Crystal record: K2TaFeO6 (Fm-3m)

K2TaFeO6 was built from K2TaRuO6 (Fm-3m) by replacing Ru by Fe.

Structure relaxed by r2SCAN in our DFT code. Also run on that structure: LDA+U (GPAW; U = 4.0 eV on Fe 3d). Relaxed separately: PBEsol (our DFT code).

Computing times, on virtual CPUs of a shared AMD EPYC server
Method | k-points | One run
r2SCAN (our DFT code) | 7×7×7 | 34 s on 1 CPU
r2SCAN (VASP) | 7×7×7 | not given
PBEsol (our DFT code) | 7×7×7 | 20 s on 1 CPU
LDA+U (GPAW) | 7×7×7 | not given
r2SCAN+SOC (VASP) | 7×7×7 | not given
TPSS (VASP) | 7×7×7 | not given
rMS-RPBEl (VASP) | 7×7×7 | not given
HSEsol (our DFT code) | 7×7×7 | 37 s on 8 CPUs
HSE06 (our DFT code) | 7×7×7 | 76 s on 8 CPUs
PBEsol+DMFT (w2dynamics) | 12×12×12 | not given
One run is the wall time to compute the 10-atom cell from scratch, at fixed geometry with those k-points, plus any analysis of its bands, orbitals and charges, which differs between methods. DMFT's k-points and times are for primitive cells, which can have fewer atoms, and one run covers its bands and all the iterations of its loop.

r2SCAN tends to overstate a metal's moments. r2SCAN often misses the gap of magnetic compounds like this one. The density of states is a broadened average over interpolated bands, and can be 20% or more from the value at the Fermi level itself. Bulk K2TaFeO6 was computed with parallel spins. At its relaxed geometry under PBEsol, the lower of two antiparallel starts ends about 50 meV per magnetic atom lower, so the moment, gap and stability given are not the ground state's.

Method | Formation energy (eV/atom) | Spin moment per atom (μB) | Volume per atom (Å³) | Density of states at E_F (states/eV per atom)
r2SCAN | −2.083 | 0.30 | 11.42 | 0.13
PBEsol | −1.956 | 0.30 | 11.35 | 0.23
LDA+U | n/a | 0.37 | n/a | 0.40

It has no band gap in r2SCAN, and the states at the Fermi level are mainly O p and Fe d. The machine-learned potential MACE-MPA-0 disagrees on the volume per atom, giving 13.08 Å³. Dynamical mean-field theory (PBEsol+DMFT in w2dynamics; U = 7.2 eV and J = 0.82 eV on Fe d; a static U of 8 eV on O p) describes the paramagnet at 600 K. Such results depend on U and J, and a gap is typically 0.6 eV off. The paramagnet is an insulator, whose states are 13% Fe d just below the gap and 72% just above. It has a gap of about 1.5 eV and unscreened d moments of up to 2.8 μB.

At 0 K, r2SCAN finds a vibration that is very soft or unstable.

The crystal is cubic (Fm-3m). Its primitive cell in POSCAR format:
K2TaFeO6
1.0
0 3.8513 3.8513
3.8513 0 3.8513
3.8513 3.8513 0
O K Fe Ta
6 2 1 1
Direct
0.7579 0.2421 0.2421
0.2421 0.7579 0.7579
0.2421 0.7579 0.2421
0.7579 0.2421 0.7579
0.2421 0.2421 0.7579
0.7579 0.7579 0.2421
0.25 0.25 0.25
0.75 0.75 0.75
0 0 0
0.5 0.5 0.5